Relaxed structures: PbCdSe2

In PbCdSe2, every Pb atom was replaced by Sn or Hg. Each began in the structure of PbCdSe2, and the atoms and the lattice relaxed within its symmetry.

PbCdSe2 (P3m1), unstable to distortion according to a learned potential, relaxed in r2SCAN (VASP):
{"group": "P3m1", "cell": {"a": 4.385, "c": 24.17}, "sites": [["Cd", "1a", 0, 0, 0.19], ["Cd", "1a", 0, 0, 0.4787], ["Cd", "1c", "2/3", "1/3", 0.3341], ["Pb", "1a", 0, 0, 0.8365], ["Pb", "1c", "2/3", "1/3", 0.0243], ["Pb", "1c", "2/3", "1/3", 0.6484], ["Se", "1a", 0, 0, 0.3021], ["Se", "1a", 0, 0, 0.5914], ["Se", "1a", 0, 0, 0.9655], ["Se", "1c", "2/3", "1/3", 0.1555], ["Se", "1c", "2/3", "1/3", 0.4467], ["Se", "1c", "2/3", "1/3", 0.7784]]}

SnCdSe2 (P3m1), unstable to distortion according to a learned potential, relaxed in r2SCAN (VASP):
{"group": "P3m1", "cell": {"a": 4.308, "c": 24.396}, "sites": [["Cd", "1a", 0, 0, 0.1891], ["Cd", "1a", 0, 0, 0.4805], ["Cd", "1c", "2/3", "1/3", 0.3346], ["Se", "1a", 0, 0, 0.301], ["Se", "1a", 0, 0, 0.5933], ["Se", "1a", 0, 0, 0.965], ["Se", "1c", "2/3", "1/3", 0.1532], ["Se", "1c", "2/3", "1/3", 0.4469], ["Se", "1c", "2/3", "1/3", 0.78], ["Sn", "1a", 0, 0, 0.8364], ["Sn", "1c", "2/3", "1/3", 0.0228], ["Sn", "1c", "2/3", "1/3", 0.6488]]}

SnCdSe2 (P3m1), unstable to distortion according to a learned potential, relaxed in PBEsol (VASP):
{"group": "P3m1", "cell": {"a": 4.292, "c": 23.852}, "sites": [["Cd", "1a", 0, 0, 0.1874], ["Cd", "1a", 0, 0, 0.4826], ["Cd", "1c", "2/3", "1/3", 0.3347], ["Se", "1a", 0, 0, 0.2997], ["Se", "1a", 0, 0, 0.5957], ["Se", "1a", 0, 0, 0.963], ["Se", "1c", "2/3", "1/3", 0.1502], ["Se", "1c", "2/3", "1/3", 0.4474], ["Se", "1c", "2/3", "1/3", 0.7801], ["Sn", "1a", 0, 0, 0.8373], ["Sn", "1c", "2/3", "1/3", 0.022], ["Sn", "1c", "2/3", "1/3", 0.6516]]}

HgCdSe2 (P3m1), relaxed in r2SCAN (VASP):
{"group": "P3m1", "cell": {"a": 4.361, "c": 21.37}, "sites": [["Cd", "1a", 0, 0, 0.1678], ["Cd", "1a", 0, 0, 0.4983], ["Cd", "1c", "2/3", "1/3", 0.3332], ["Hg", "1a", 0, 0, 0.8335], ["Hg", "1c", "2/3", "1/3", 0.0017], ["Hg", "1c", "2/3", "1/3", 0.6656], ["Se", "1a", 0, 0, 0.2926], ["Se", "1a", 0, 0, 0.6233], ["Se", "1a", 0, 0, 0.9592], ["Se", "1c", "2/3", "1/3", 0.1275], ["Se", "1c", "2/3", "1/3", 0.458], ["Se", "1c", "2/3", "1/3", 0.7912]]}

HgCdSe2 (P3m1), relaxed in PBEsol (VASP):
{"group": "P3m1", "cell": {"a": 4.327, "c": 21.21}, "sites": [["Cd", "1a", 0, 0, 0.1679], ["Cd", "1a", 0, 0, 0.4984], ["Cd", "1c", "2/3", "1/3", 0.3333], ["Hg", "1a", 0, 0, 0.8334], ["Hg", "1c", "2/3", "1/3", 0.0017], ["Hg", "1c", "2/3", "1/3", 0.6654], ["Se", "1a", 0, 0, 0.2927], ["Se", "1a", 0, 0, 0.6234], ["Se", "1a", 0, 0, 0.959], ["Se", "1c", "2/3", "1/3", 0.1273], ["Se", "1c", "2/3", "1/3", 0.4581], ["Se", "1c", "2/3", "1/3", 0.7911]]}

SnCdSe2 (P3m1), held on the lattice of PbCdSe2, relaxed in r2SCAN (VASP):
{"group": "P3m1", "cell": {"a": 4.385, "c": 24.176}, "sites": [["Cd", "1a", 0, 0, 0.1887], ["Cd", "1a", 0, 0, 0.4796], ["Cd", "1c", "2/3", "1/3", 0.3338], ["Se", "1a", 0, 0, 0.3019], ["Se", "1a", 0, 0, 0.594], ["Se", "1a", 0, 0, 0.9656], ["Se", "1c", "2/3", "1/3", 0.1543], ["Se", "1c", "2/3", "1/3", 0.4476], ["Se", "1c", "2/3", "1/3", 0.7804], ["Sn", "1a", 0, 0, 0.8356], ["Sn", "1c", "2/3", "1/3", 0.0222], ["Sn", "1c", "2/3", "1/3", 0.648]]}

SnCdSe2 (P3m1), held on the lattice of PbCdSe2, relaxed in PBEsol (VASP):
{"group": "P3m1", "cell": {"a": 4.354, "c": 23.852}, "sites": [["Cd", "1a", 0, 0, 0.1873], ["Cd", "1a", 0, 0, 0.4818], ["Cd", "1c", "2/3", "1/3", 0.3342], ["Se", "1a", 0, 0, 0.3005], ["Se", "1a", 0, 0, 0.5959], ["Se", "1a", 0, 0, 0.9638], ["Se", "1c", "2/3", "1/3", 0.1513], ["Se", "1c", "2/3", "1/3", 0.4478], ["Se", "1c", "2/3", "1/3", 0.7805], ["Sn", "1a", 0, 0, 0.8365], ["Sn", "1c", "2/3", "1/3", 0.0215], ["Sn", "1c", "2/3", "1/3", 0.6506]]}
